Relaxed structures: Sr2MgTeO6

In Sr2MgTeO6, a fraction x of the Sr atoms was replaced by Ca. Every composition used one cell of 10 atoms with 2 of these sites, and the atoms and the lattice relaxed.

Sr2MgTeO6 (C2/m), relaxed in optPBE-vdW (VASP):
{"group": "C2/m", "cell": {"a": 9.807, "b": 5.662, "c": 5.705, "beta": 125.46}, "sites": [["Mg", "2a", 0, 0, 0], ["O", "4i", 0.2415, 0.5, 0.7941], ["O", "8j", 0.0277, 0.2573, 0.2873], ["Sr", "4i", 0.25, 0.5, 0.2526], ["Te", "2d", 0, 0.5, 0.5]]}

Sr2MgTeO6 (C2/m), relaxed in r2SCAN+D3(BJ)-ATM (our DFT code):
{"group": "C2/m", "cell": {"a": 9.666, "b": 5.58, "c": 5.614, "beta": 125.43}, "sites": [["Mg", "2a", 0, 0, 0], ["O", "4i", 0.241, 0.5, 0.7867], ["O", "8j", 0.0238, 0.2581, 0.2837], ["Sr", "4i", 0.25, 0, 0.7483], ["Te", "2d", 0, 0.5, 0.5]]}

SrCaMgTeO6 (Cm), relaxed in PBEsol (our DFT code):
{"group": "Cm", "cell": {"a": 9.569, "b": 5.545, "c": 5.576, "beta": 125.26}, "sites": [["Ca", "2a", 0.2498, 0, 0.7336], ["Mg", "2a", 0.0002, 0, 0.9991], ["O", "2a", 0.2407, 0.5, 0.8102], ["O", "2a", 0.2609, 0, 0.1709], ["O", "4b", 0.0434, 0.2487, 0.312], ["O", "4b", 0.4553, 0.2364, 0.7027], ["Sr", "2a", 0.2509, 0.5, 0.2564], ["Te", "2a", 0.0001, 0.5, 0.5005]]}

SrCaMgTeO6 (Cm), relaxed in optPBE-vdW (VASP):
{"group": "Cm", "cell": {"a": 9.694, "b": 5.616, "c": 5.645, "beta": 125.3}, "sites": [["Ca", "2a", 0.2499, 0, 0.7346], ["Mg", "2a", 0, 0, 0.9989], ["O", "2a", 0.2411, 0.5, 0.8084], ["O", "2a", 0.2604, 0, 0.1719], ["O", "4b", 0.0422, 0.2486, 0.3106], ["O", "4b", 0.4566, 0.2363, 0.7045], ["Sr", "2a", 0.2507, 0.5, 0.2554], ["Te", "2a", 0.0002, 0.5, 0.5006]]}

SrCaMgTeO6 (Cm), relaxed in r2SCAN+D3(BJ)-ATM (our DFT code):
{"group": "Cm", "cell": {"a": 9.55, "b": 5.532, "c": 5.564, "beta": 125.34}, "sites": [["Ca", "2a", 0.2497, 0, 0.7361], ["Mg", "2a", 0.0001, 0, 0.9992], ["O", "2a", 0.2407, 0.5, 0.8047], ["O", "2a", 0.2608, 0, 0.1766], ["O", "4b", 0.0399, 0.2498, 0.3084], ["O", "4b", 0.4591, 0.2361, 0.7058], ["Sr", "2a", 0.2506, 0.5, 0.2544], ["Te", "2a", 0.0001, 0.5, 0.5005]]}

Ca2MgTeO6 (C2/m), unstable to distortion according to a learned potential, relaxed in r2SCAN+D3(BJ)-ATM (our DFT code):
{"group": "C2/m", "cell": {"a": 9.449, "b": 5.471, "c": 5.489, "beta": 125.15}, "sites": [["Ca", "4i", 0.2491, 0, 0.7343], ["Mg", "2a", 0, 0, 0], ["O", "4i", 0.2387, 0.5, 0.8321], ["O", "8j", 0.0515, 0.2559, 0.3122], ["Te", "2d", 0, 0.5, 0.5]]}
